Relaxed structures: Ba2ZrSnO6

In Ba2ZrSnO6, every Sn atom was replaced by Ge or Nb. Each began in the structure of Ba2ZrSnO6, and the atoms and the lattice relaxed within its symmetry.

Ba2ZrSnO6 (Fm-3m), relaxed in BEEF-vdW (VASP):
{"group": "Fm-3m", "cell": {"a": 8.423}, "sites": [["Ba", "8c", 0.25, 0.25, 0.25], ["O", "24e", 0, 0, 0.2504], ["Sn", "4b", 0, 0, 0.5], ["Zr", "4a", 0, 0, 0]]}

Ba2ZrGeO6 (Fm-3m), relaxed in BEEF-vdW (VASP):
{"group": "Fm-3m", "cell": {"a": 8.178}, "sites": [["Ba", "8c", 0.25, 0.25, 0.25], ["Ge", "4b", 0, 0, 0.5], ["O", "24e", 0, 0, 0.2595], ["Zr", "4a", 0, 0, 0]]}

Ba2ZrNbO6 (Fm-3m), relaxed in r2SCAN (VASP):
{"group": "Fm-3m", "cell": {"a": 8.303}, "sites": [["Ba", "8c", 0.25, 0.25, 0.25], ["Nb", "4b", 0, 0, 0.5], ["O", "24e", 0, 0, 0.2549], ["Zr", "4a", 0, 0, 0]]}

Ba2ZrNbO6 (Fm-3m), relaxed in BEEF-vdW (VASP):
{"group": "Fm-3m", "cell": {"a": 8.371}, "sites": [["Ba", "8c", 0.25, 0.25, 0.25], ["Nb", "4b", 0, 0, 0.5], ["O", "24e", 0, 0, 0.2548], ["Zr", "4a", 0, 0, 0]]}

Ba2ZrNbO6 (Fm-3m), relaxed in LDA (VASP):
{"group": "Fm-3m", "cell": {"a": 8.221}, "sites": [["Ba", "8c", 0.25, 0.25, 0.25], ["Nb", "4b", 0, 0, 0.5], ["O", "24e", 0, 0, 0.2535], ["Zr", "4a", 0, 0, 0]]}

Ba2ZrGeO6 (Fm-3m), held on the lattice of Ba2ZrSnO6, relaxed in BEEF-vdW (VASP):
{"group": "Fm-3m", "cell": {"a": 8.423}, "sites": [["Ba", "8c", 0.25, 0.25, 0.25], ["Ge", "4b", 0, 0, 0.5], ["O", "24e", 0, 0, 0.2583], ["Zr", "4a", 0, 0, 0]]}
